Relaxed structures: NbWSi4

In NbWSi4, every Nb atom was replaced by V, Zr or Hf. Each began in the structure of NbWSi4, and the atoms and the lattice relaxed within its symmetry.

ZrWSi4 (C2/m), held on the lattice of NbWSi4, relaxed in PBE (VASP):
{"group": "C2/m", "cell": {"a": 8.667, "b": 3.256, "c": 6.517, "beta": 111.98}, "sites": [["Si", "4i", 0.165, 0.5, 0.3152], ["Si", "4i", 0.1695, 0.5, 0.8432], ["W", "2a", 0, 0, 0], ["Zr", "2c", 0, 0, 0.5]]}
